Ba3V2AlO9 (Cm)

The starting structure is that of Ba3CoNb2O9 (C2/m), with Nb replaced by V, and Co replaced by Al.

Method
VASP relaxed the atoms and the lattice in PBE+U, with PBE PAW potentials (O, Al, V_pv, Ba_sv_GW), a 520 eV cutoff, Gaussian smearing of 0.05 eV, U = 3.25 eV on V d and 5×5×3 k-points along the computed cell's own vectors. r2SCAN was run once at that geometry, with no U, from the same starting spins. The spins are collinear and spin–orbit coupling is left out, so no moment has an orbital part. An atom's moment is the part within a sphere round it, so the atoms' moments needn't add up to the cell's. In a test, such moments on V to Ni lay typically 0.2 to 0.4 μB from measured ordered moments. In a test, a search of spin orders like the one below ended with antiparallel spins for three in four known antiferromagnets, and with parallel ones for seven in eight ferromagnets.

Computing times, on virtual CPUs of a shared Intel Xeon server
Method | k-points | Work | Runs | Total CPU time
PBE+U (VASP) | 5×5×3 | 1 cell of 15 atoms, relaxed | 24 | 7.6 h
r2SCAN (VASP) | 5×5×3 | 1 cell of 15 atoms, fixed geometry | 1 | 49 min
A total includes any relaxation, mostly from another method's geometry, and further runs for band edges, spin states, other properties or references, whose cells and meshes can differ.

The PBE+U formation energy is against the pure elements, each relaxed by the same method but with no U on V. It includes the fitted corrections of Wang et al. (2021) that the Materials Project uses: −0.687 eV for each O and −1.700 eV for each V. In a test on known compounds, such values lay typically 0.05 eV per atom from measured enthalpies, and over 0.18 in one case of ten. It doesn't show whether the crystal is stable against other compounds.

Structure
The crystal is monoclinic, Cm (No. 8), with a = 9.852 Å, b = 5.614 Å, c = 6.938 Å, β = 90.8°. These and the sites are of the conventional cell, and the computed one has 15 atoms.

Element | Site | Position | Spin moment in PBE+U (μB) | Spin moment in r2SCAN (μB)
O | 4b | 0.2620, 0.2325, 0.0083 | 0.00 | 0.00
O | 2a | 0.5245, 0, 0.9866 | −0.06 | −0.07
O | 4b | 0.0796, 0.2435, 0.6558 | 0.02 | 0.02
O | 2a | 0.8277, 0, 0.6673 | −0.03 | −0.03
O | 4b | 0.4137, 0.2468, 0.3309 | 0.00 | 0.00
O | 2a | 0.1683, 0, 0.3259 | 0.00 | 0.00
Al | 2a | 0.9872, 0, 0.5080 | 0.00 | 0.00
V | 2a | 0.6579, 0, 0.8111 | 1.00 | 0.94
V | 2a | 0.3170, 0, 0.1823 | 0.02 | 0.07
Ba | 2a | 0.9945, 0, 0.9977 | 0.00 | 0.00
Ba | 2a | 0.6598, 0, 0.3295 | 0.00 | 0.00
Ba | 2a | 0.3291, 0, 0.6700 | 0.00 | 0.00

Results
Property | Method and value
Net spin moment of the 15-atom cell | PBE+U gives 1.00 μB, r2SCAN gives 1.00 μB
Formation energy | PBE+U gives −2.976 eV/atom
Volume | PBE+U gives 12.79 Å³ per atom

In PBE+U the state given has parallel spins, and a gap at the computed k-points. Its spins started with sizes of 3 μB on V. The crystal was first relaxed from a start with parallel spins, and one other pattern of signs was then tried at that geometry. The first state was taken further. The other had antiparallel spins that cancel, and lay 102 meV per atom of V above it. An order that wasn't tried may lie lower. While the symmetry was kept, the lowest of these states had partly filled d levels and no gap. So it was relaxed again with no symmetry, which lets the d orbitals fill otherwise. That lowered it by 34 meV per atom, and gave the structure and values here. The orders weren't compared again. Any distortions of under 0.02 Å were then averaged out. The crystal started in the space group C2/m and ended in Cm. That change may belong to this one state at 0 K, and need not be seen in a sample.